Relaxed structures: MgTiPt6

One point defect at a time was put into MgTiPt6: Mg vacancy; Pt-on-Mg antisite; Ti vacancy. The perfect cell has 32 atoms. Its lattice was held, and the atoms relaxed.

A neutral Mg vacancy in MgTiPt6 (P4/mmm), 32-atom cell, relaxed in r2SCAN:
{"group": "I4/mmm", "cell": {"a": 7.852, "c": 15.637}, "sites": [["Mg", "2b", 0, 0, 0.5], ["Mg", "4c", 0, 0.5, 0], ["Pt", "8f", 0.25, 0.25, 0.25], ["Pt", "8h", 0.2468, 0.2468, 0], ["Pt", "16n", 0, 0.2471, 0.126], ["Pt", "16n", 0, 0.2508, 0.3728], ["Ti", "4d", 0, 0.5, 0.25], ["Ti", "4e", 0, 0, 0.2493]]}

A neutral Mg vacancy in MgTiPt6 (P4/mmm), 32-atom cell, relaxed in PBEsol:
{"group": "I4/mmm", "cell": {"a": 7.809, "c": 15.572}, "sites": [["Mg", "2b", 0, 0, 0.5], ["Mg", "4c", 0, 0.5, 0], ["Pt", "8f", 0.25, 0.25, 0.25], ["Pt", "8h", 0.2463, 0.2463, 0], ["Pt", "16n", 0, 0.2469, 0.1262], ["Pt", "16n", 0, 0.2509, 0.3727], ["Ti", "4d", 0, 0.5, 0.25], ["Ti", "4e", 0, 0, 0.2495]]}

A neutral Pt-on-Mg antisite in MgTiPt6 (P4/mmm), 32-atom cell, relaxed in r2SCAN:
{"group": "I4/mmm", "cell": {"a": 7.852, "c": 15.637}, "sites": [["Mg", "2b", 0, 0, 0.5], ["Mg", "4c", 0, 0.5, 0], ["Pt", "2a", 0, 0, 0], ["Pt", "8f", 0.25, 0.25, 0.25], ["Pt", "8h", 0.2471, 0.2471, 0], ["Pt", "16n", 0, 0.249, 0.373], ["Pt", "16n", 0, 0.2515, 0.1287], ["Ti", "4d", 0, 0.5, 0.25], ["Ti", "4e", 0, 0, 0.2512]]}

A neutral Pt-on-Mg antisite in MgTiPt6 (P4/mmm), 32-atom cell, relaxed in PBEsol:
{"group": "I4/mmm", "cell": {"a": 7.809, "c": 15.572}, "sites": [["Mg", "2b", 0, 0, 0.5], ["Mg", "4c", 0, 0.5, 0], ["Pt", "2a", 0, 0, 0], ["Pt", "8f", 0.25, 0.25, 0.25], ["Pt", "8h", 0.2471, 0.2471, 0], ["Pt", "16n", 0, 0.2493, 0.3728], ["Pt", "16n", 0, 0.251, 0.1286], ["Ti", "4d", 0, 0.5, 0.25], ["Ti", "4e", 0, 0, 0.2511]]}

A neutral Ti vacancy in MgTiPt6 (P4/mmm), 32-atom cell, relaxed in r2SCAN:
{"group": "I4/mmm", "cell": {"a": 7.852, "c": 15.637}, "sites": [["Mg", "4d", 0, 0.5, 0.25], ["Mg", "4e", 0, 0, 0.2493], ["Pt", "8f", 0.25, 0.25, 0.25], ["Pt", "8h", 0.2488, 0.2488, 0], ["Pt", "16n", 0, 0.2491, 0.1219], ["Pt", "16n", 0, 0.2505, 0.3778], ["Ti", "2b", 0, 0, 0.5], ["Ti", "4c", 0, 0.5, 0]]}

A neutral Ti vacancy in MgTiPt6 (P4/mmm), 32-atom cell, relaxed in PBEsol:
{"group": "I4/mmm", "cell": {"a": 7.809, "c": 15.572}, "sites": [["Mg", "4d", 0, 0.5, 0.25], ["Mg", "4e", 0, 0, 0.2494], ["Pt", "8f", 0.25, 0.25, 0.25], ["Pt", "8h", 0.2488, 0.2488, 0], ["Pt", "16n", 0, 0.2489, 0.1217], ["Pt", "16n", 0, 0.2506, 0.378], ["Ti", "2b", 0, 0, 0.5], ["Ti", "4c", 0, 0.5, 0]]}
